Relaxed structures: PtCoO2

Films of PtCoO2 with (11-20) faces were cut to different thicknesses. Each has the bulk's composition, and bare surfaces. Indices refer to the conventional cell of the ordered crystal (R-3m). The in-plane lattice was held at the bulk's, and all atoms relaxed.

The (11-20) surface of PtCoO2 (R-3m), 4.2 Å film, spin-polarized, relaxed in PBEsol (VASP):
12
Lattice="6.1289 0 0 -1.286 4.6895 0 0 0 15.8075" pbc="T T F"
Co 3.064 0 6.528
O 3.623 1.732 6.504
O 1.22 2.958 6.504
Pt -0.643 2.345 6.615
Pt 0 0 7.904
O 1.852 0.577 7.904
Co 2.421 2.345 7.904
O 2.99 4.113 7.904
Pt -0.643 2.345 9.192
Co 3.064 0 9.28
O 3.623 1.732 9.304
O 1.22 2.958 9.304

The (11-20) surface of PtCoO2 (R-3m), 5.6 Å film, spin-polarized, relaxed in PBEsol (VASP):
16
Lattice="6.1289 0 0 -1.286 4.6895 0 0 0 17.2112" pbc="T T F"
Co 3.064 0 6.526
O 3.627 1.735 6.482
O 1.216 2.954 6.482
Pt -0.643 2.345 6.602
Co 2.421 2.345 7.835
Pt 0 0 7.907
O 1.891 0.548 7.93
O 2.952 4.142 7.93
O 3.595 1.797 9.281
Pt -0.643 2.345 9.304
O 1.248 2.892 9.281
Co 3.064 0 9.376
Pt 0 0 10.61
O 1.859 0.61 10.729
Co 2.421 2.345 10.685
O 2.984 4.08 10.729

The (11-20) surface of PtCoO2 (R-3m), 7.0 Å film, spin-polarized, relaxed in PBEsol (VASP):
20
Lattice="6.1289 0 0 -1.286 4.6895 0 0 0 18.615" pbc="T T F"
Co 3.064 0 6.509
O 3.628 1.734 6.511
O 1.215 2.955 6.511
Pt -0.643 2.345 6.68
Co 2.421 2.345 7.84
Pt 0 0 7.915
O 1.887 0.547 7.912
O 2.956 4.142 7.912
Co 3.064 0 9.307
O 3.554 1.818 9.307
Pt -0.643 2.345 9.307
O 1.289 2.872 9.307
Pt 0 0 10.7
O 1.887 0.547 10.703
O 2.956 4.142 10.703
Co 2.421 2.345 10.775
Pt -0.643 2.345 11.935
Co 3.064 0 12.106
O 3.628 1.734 12.103
O 1.215 2.955 12.103

The (11-20) surface of PtCoO2 (R-3m), 8.4 Å film, spin-polarized, relaxed in PBEsol (VASP):
24
Lattice="6.1289 0 0 -1.286 4.6895 0 0 0 20.0187" pbc="T T F"
Co 3.064 0 6.506
O 3.63 1.735 6.506
O 1.213 2.955 6.506
Pt -0.643 2.345 6.684
Co 2.421 2.345 7.828
Pt 0 0 7.937
O 1.889 0.547 7.914
O 2.954 4.143 7.914
Co 3.064 0 9.301
O 3.559 1.819 9.303
Pt -0.643 2.345 9.34
O 1.284 2.87 9.303
Pt 0 0 10.678
O 1.927 0.525 10.716
Co 2.421 2.345 10.718
O 2.916 4.164 10.716
O 3.597 1.798 12.105
Pt -0.643 2.345 12.082
O 1.246 2.892 12.105
Co 3.064 0 12.19
Pt 0 0 13.334
O 1.856 0.61 13.513
Co 2.421 2.345 13.513
O 2.987 4.08 13.513
